Relaxed structures: IrAsTe

Films of IrAsTe with (001) faces were cut to different thicknesses. Each has the bulk's composition, and bare surfaces. The in-plane lattice was held at the bulk's, and all atoms relaxed.

IrAsTe (P213), relaxed in r2SCAN+rVV10:
{"group": "P2_13", "cell": {"a": 6.183}, "sites": [["As", "4a", 0.1222, 0.8778, 0.3778], ["Ir", "4a", 0.0111, 0.0111, 0.0111], ["Te", "4a", 0.1218, 0.6218, 0.8782]]}

The (001) surface of IrAsTe (P213), 6.2 Å film, relaxed in HSE06:
12
Lattice="6.1675 0 0 0 6.1675 0 0 0 17.599" pbc="T T F"
Te 3.883 3.87 6.489
As 5.343 0.858 6.639
Ir 0.026 2.968 7.396
Ir 3.219 0.034 7.472
As 2.333 2.289 7.943
Te 0.777 5.399 7.881
Te 5.39 2.315 9.718
As 3.835 5.373 9.656
Ir 2.948 3.118 10.127
Ir 6.141 6.052 10.203
As 0.825 3.942 10.96
Te 2.285 0.787 11.11

The (001) surface of IrAsTe (P213), 6.2 Å film, relaxed in PBEsol:
12
Lattice="6.1648 0 0 0 6.1648 0 0 0 17.599" pbc="T T F"
Te 3.916 3.884 6.479
As 5.329 0.872 6.646
Ir 0.035 2.966 7.402
Ir 3.238 0.033 7.485
As 2.328 2.272 7.918
Te 0.802 5.385 7.866
Te 5.362 2.303 9.733
As 3.837 5.354 9.681
Ir 2.926 3.116 10.114
Ir 6.13 6.049 10.197
As 0.835 3.954 10.953
Te 2.249 0.801 11.12

The (001) surface of IrAsTe (P213), 6.2 Å film, relaxed in r2SCAN:
12
Lattice="6.2033 0 0 0 6.2033 0 0 0 17.599" pbc="T T F"
Te 3.915 3.901 6.462
As 5.364 0.87 6.626
Ir 0.024 2.98 7.396
Ir 3.248 0.034 7.475
As 2.343 2.297 7.926
Te 0.787 5.427 7.859
Te 5.416 2.325 9.74
As 3.861 5.399 9.673
Ir 2.955 3.135 10.124
Ir 6.18 6.081 10.203
As 0.839 3.972 10.973
Te 2.288 0.799 11.137

The (001) surface of IrAsTe (P213), 6.2 Å film, relaxed in r2SCAN+rVV10:
12
Lattice="6.1831 0 0 0 6.1831 0 0 0 17.599" pbc="T T F"
Te 3.902 3.888 6.461
As 5.352 0.865 6.623
Ir 0.026 2.972 7.396
Ir 3.238 0.035 7.476
As 2.336 2.29 7.929
Te 0.786 5.409 7.865
Te 5.397 2.318 9.734
As 3.847 5.381 9.67
Ir 2.945 3.126 10.123
Ir 6.157 6.063 10.203
As 0.831 3.956 10.976
Te 2.282 0.796 11.138

The (001) surface of IrAsTe (P213), 9.2 Å film, relaxed in HSE06:
18
Lattice="6.1675 0 0 0 6.1675 0 0 0 20.6814" pbc="T T F"
Te 3.868 3.951 6.472
As 5.322 0.937 6.618
Ir 0.027 3.041 7.367
Ir 3.214 0.108 7.488
Te 0.759 5.474 7.913
As 2.345 2.391 7.992
Te 5.41 2.318 9.616
As 3.853 5.388 9.609
Ir 3.026 3.162 10.288
Ir 6.11 6.09 10.394
Te 2.326 0.766 11.065
As 0.769 3.864 11.073
As 5.428 0.692 12.689
Te 3.842 3.777 12.768
Ir 0.13 2.976 13.193
Ir 3.111 0.043 13.315
As 2.239 2.147 14.063
Te 0.785 5.3 14.209

The (001) surface of IrAsTe (P213), 9.2 Å film, relaxed in PBEsol:
18
Lattice="6.1648 0 0 0 6.1648 0 0 0 20.6814" pbc="T T F"
Te 3.893 3.991 6.46
As 5.293 0.972 6.635
Ir 0.031 3.065 7.365
Ir 3.216 0.133 7.506
Te 0.768 5.482 7.906
As 2.335 2.403 7.976
Te 5.395 2.31 9.614
As 3.862 5.374 9.61
Ir 3.018 3.167 10.28
Ir 6.1 6.08 10.402
Te 2.313 0.772 11.068
As 0.78 3.873 11.072
As 5.417 0.679 12.705
Te 3.85 3.765 12.776
Ir 0.133 2.949 13.175
Ir 3.114 0.017 13.316
As 2.211 2.111 14.046
Te 0.81 5.256 14.222

The (001) surface of IrAsTe (P213), 9.2 Å film, relaxed in r2SCAN:
18
Lattice="6.2033 0 0 0 6.2033 0 0 0 20.6814" pbc="T T F"
Te 3.898 3.972 6.436
As 5.344 0.938 6.602
Ir 0.022 3.044 7.355
Ir 3.24 0.1 7.478
Te 0.767 5.491 7.886
As 2.355 2.392 7.967
Te 5.438 2.331 9.618
As 3.88 5.415 9.603
Ir 3.041 3.183 10.281
Ir 6.143 6.122 10.401
Te 2.337 0.771 11.063
As 0.778 3.89 11.078
As 5.456 0.71 12.715
Te 3.869 3.814 12.796
Ir 0.138 3.002 13.204
Ir 3.124 0.057 13.326
As 2.242 2.164 14.079
Te 0.797 5.333 14.245

The (001) surface of IrAsTe (P213), 9.2 Å film, relaxed in r2SCAN+rVV10:
18
Lattice="6.1831 0 0 0 6.1831 0 0 0 20.6814" pbc="T T F"
Te 3.883 3.96 6.441
As 5.33 0.934 6.604
Ir 0.024 3.038 7.36
Ir 3.228 0.102 7.484
Te 0.765 5.475 7.897
As 2.347 2.385 7.974
Te 5.42 2.323 9.617
As 3.866 5.397 9.605
Ir 3.03 3.173 10.281
Ir 6.122 6.102 10.4
Te 2.328 0.769 11.064
As 0.775 3.878 11.077
As 5.438 0.706 12.708
Te 3.856 3.8 12.785
Ir 0.137 2.99 13.198
Ir 3.115 0.054 13.322
As 2.239 2.158 14.077
Te 0.792 5.315 14.241

The (001) surface of IrAsTe (P213), 12.3 Å film, relaxed in HSE06:
24
Lattice="6.1675 0 0 0 6.1675 0 0 0 23.7639" pbc="T T F"
Te 3.857 3.91 6.465
As 5.329 0.893 6.61
Ir 0.019 3.002 7.36
Ir 3.208 0.068 7.471
Te 0.754 5.438 7.928
As 2.334 2.349 7.985
Te 5.412 2.287 9.614
As 3.84 5.358 9.595
Ir 3.017 3.123 10.27
Ir 6.104 6.064 10.393
Te 2.331 0.714 11.08
As 0.753 3.801 11.088
As 5.414 0.717 12.676
Te 3.836 3.798 12.684
Ir 0.063 2.98 13.371
Ir 3.15 0.039 13.494
As 2.327 2.274 14.169
Te 0.756 5.371 14.15
Te 5.414 2.354 15.836
As 3.833 5.432 15.779
Ir 2.959 3.151 16.293
Ir 6.149 6.086 16.404
As 0.839 3.976 17.154
Te 2.311 0.826 17.299

The (001) surface of IrAsTe (P213), 12.3 Å film, relaxed in PBEsol:
24
Lattice="6.1648 0 0 0 6.1648 0 0 0 23.7639" pbc="T T F"
Te 3.884 3.932 6.454
As 5.309 0.911 6.622
Ir 0.028 3.009 7.355
Ir 3.218 0.077 7.48
Te 0.77 5.43 7.924
As 2.33 2.344 7.972
Te 5.399 2.271 9.608
As 3.851 5.338 9.593
Ir 3.009 3.119 10.261
Ir 6.1 6.047 10.399
Te 2.325 0.713 11.089
As 0.758 3.797 11.095
As 5.406 0.714 12.669
Te 3.839 3.796 12.675
Ir 0.065 2.965 13.365
Ir 3.156 0.037 13.502
As 2.314 2.256 14.171
Te 0.765 5.353 14.156
Te 5.395 2.348 15.839
As 3.835 5.427 15.792
Ir 2.947 3.16 16.284
Ir 6.137 6.091 16.409
As 0.855 3.993 17.142
Te 2.281 0.85 17.31

The (001) surface of IrAsTe (P213), 12.3 Å film, relaxed in r2SCAN:
24
Lattice="6.2033 0 0 0 6.2033 0 0 0 23.7639" pbc="T T F"
Te 3.887 3.935 6.421
As 5.353 0.897 6.581
Ir 0.016 3.009 7.336
Ir 3.237 0.064 7.448
Te 0.764 5.46 7.891
As 2.347 2.354 7.953
Te 5.442 2.305 9.603
As 3.865 5.393 9.581
Ir 3.032 3.148 10.254
Ir 6.138 6.101 10.386
Te 2.344 0.725 11.078
As 0.759 3.83 11.085
As 5.444 0.728 12.679
Te 3.86 3.826 12.686
Ir 0.065 3 13.378
Ir 3.172 0.047 13.51
As 2.338 2.291 14.183
Te 0.761 5.407 14.161
As 3.857 5.455 15.811
Te 5.44 2.358 15.872
Ir 2.967 3.166 16.316
Ir 6.187 6.11 16.428
As 0.85 3.999 17.183
Te 2.317 0.833 17.343

The (001) surface of IrAsTe (P213), 12.3 Å film, relaxed in r2SCAN+rVV10:
24
Lattice="6.1831 0 0 0 6.1831 0 0 0 23.7639" pbc="T T F"
Te 3.873 3.922 6.43
As 5.34 0.893 6.589
Ir 0.019 3.001 7.346
Ir 3.226 0.065 7.459
Te 0.762 5.442 7.907
As 2.34 2.346 7.965
Te 5.424 2.297 9.608
As 3.853 5.374 9.587
Ir 3.022 3.138 10.259
Ir 6.118 6.081 10.39
Te 2.335 0.723 11.082
As 0.758 3.818 11.089
As 5.426 0.726 12.675
Te 3.848 3.815 12.682
Ir 0.065 2.989 13.373
Ir 3.161 0.046 13.505
As 2.33 2.283 14.177
Te 0.759 5.389 14.156
As 3.843 5.437 15.799
Te 5.421 2.35 15.857
Ir 2.957 3.156 16.305
Ir 6.164 6.092 16.418
As 0.843 3.984 17.175
Te 2.31 0.83 17.334

The (001) surface of IrAsTe (P213), 15.4 Å film, relaxed in HSE06:
30
Lattice="6.1675 0 0 0 6.1675 0 0 0 26.8464" pbc="T T F"
Te 3.86 3.946 6.467
As 5.331 0.93 6.61
Ir 0.023 3.038 7.36
Ir 3.211 0.104 7.473
Te 0.757 5.474 7.926
As 2.338 2.384 7.986
Te 5.416 2.324 9.613
As 3.843 5.396 9.597
Ir 3.021 3.159 10.271
Ir 6.108 6.1 10.389
Te 2.333 0.751 11.089
As 0.761 3.842 11.086
As 5.421 0.749 12.669
Te 3.834 3.832 12.683
Ir 0.07 3.017 13.353
Ir 3.154 0.067 13.493
As 2.337 2.335 14.178
Te 0.751 5.419 14.164
Te 5.416 2.333 15.758
As 3.845 5.409 15.761
Ir 3.024 3.151 16.457
Ir 6.105 6.093 16.576
Te 2.332 0.76 17.233
As 0.759 3.855 17.25
As 5.421 0.699 18.86
Te 3.841 3.777 18.921
Ir 0.127 2.98 19.373
Ir 3.106 0.045 19.487
As 2.247 2.154 20.236
Te 0.777 5.305 20.38

The (001) surface of IrAsTe (P213), 15.4 Å film, relaxed in PBEsol:
30
Lattice="6.1648 0 0 0 6.1648 0 0 0 26.8464" pbc="T T F"
Te 3.883 3.977 6.457
As 5.307 0.957 6.622
Ir 0.028 3.053 7.357
Ir 3.216 0.123 7.483
Te 0.769 5.475 7.921
As 2.329 2.389 7.974
Te 5.4 2.315 9.608
As 3.851 5.385 9.594
Ir 3.01 3.163 10.262
Ir 6.101 6.092 10.393
Te 2.322 0.76 11.099
As 0.765 3.848 11.092
As 5.412 0.754 12.662
Te 3.838 3.839 12.672
Ir 0.073 3.011 13.346
Ir 3.156 0.072 13.501
As 2.33 2.328 14.185
Te 0.756 5.408 14.174
Te 5.405 2.323 15.748
As 3.848 5.399 15.754
Ir 3.018 3.156 16.453
Ir 6.093 6.084 16.584
Te 2.318 0.768 17.238
As 0.768 3.862 17.252
As 5.411 0.694 18.872
Te 3.852 3.773 18.925
Ir 0.134 2.96 19.364
Ir 3.11 0.029 19.49
As 2.224 2.125 20.224
Te 0.801 5.27 20.39

The (001) surface of IrAsTe (P213), 15.4 Å film, relaxed in r2SCAN:
30
Lattice="6.2033 0 0 0 6.2033 0 0 0 26.8464" pbc="T T F"
Te 3.889 3.965 6.414
As 5.354 0.929 6.571
Ir 0.019 3.039 7.328
Ir 3.238 0.095 7.441
As 2.348 2.384 7.945
Te 0.766 5.489 7.88
Te 5.445 2.335 9.594
As 3.868 5.424 9.573
Ir 3.035 3.178 10.245
Ir 6.141 6.131 10.372
Te 2.344 0.756 11.076
As 0.767 3.866 11.073
As 5.452 0.754 12.664
Te 3.857 3.856 12.674
Ir 0.072 3.033 13.35
Ir 3.174 0.069 13.496
As 2.35 2.348 14.183
Te 0.756 5.449 14.172
Te 5.445 2.346 15.77
As 3.869 5.44 15.773
Ir 3.04 3.174 16.474
Ir 6.137 6.127 16.601
Te 2.343 0.767 17.253
As 0.766 3.881 17.274
As 5.45 0.718 18.902
Te 3.868 3.816 18.967
Ir 0.137 3.007 19.405
Ir 3.121 0.063 19.519
As 2.252 2.173 20.275
Te 0.788 5.34 20.432

The (001) surface of IrAsTe (P213), 15.4 Å film, relaxed in r2SCAN+rVV10:
30
Lattice="6.1831 0 0 0 6.1831 0 0 0 26.8464" pbc="T T F"
Te 3.875 3.952 6.428
As 5.34 0.925 6.584
Ir 0.021 3.031 7.342
Ir 3.227 0.096 7.457
Te 0.764 5.472 7.9
As 2.341 2.376 7.962
Te 5.426 2.327 9.603
As 3.854 5.406 9.584
Ir 3.025 3.168 10.255
Ir 6.121 6.111 10.382
Te 2.335 0.755 11.085
As 0.764 3.854 11.082
As 5.433 0.752 12.665
Te 3.845 3.844 12.675
Ir 0.072 3.022 13.35
Ir 3.163 0.069 13.496
As 2.341 2.34 14.182
Te 0.754 5.43 14.171
Te 5.426 2.337 15.761
As 3.856 5.421 15.765
Ir 3.029 3.163 16.465
Ir 6.116 6.107 16.591
Te 2.335 0.764 17.243
As 0.763 3.869 17.263
As 5.433 0.715 18.885
Te 3.856 3.803 18.946
Ir 0.135 2.996 19.389
Ir 3.112 0.06 19.504
As 2.248 2.167 20.262
Te 0.784 5.322 20.418
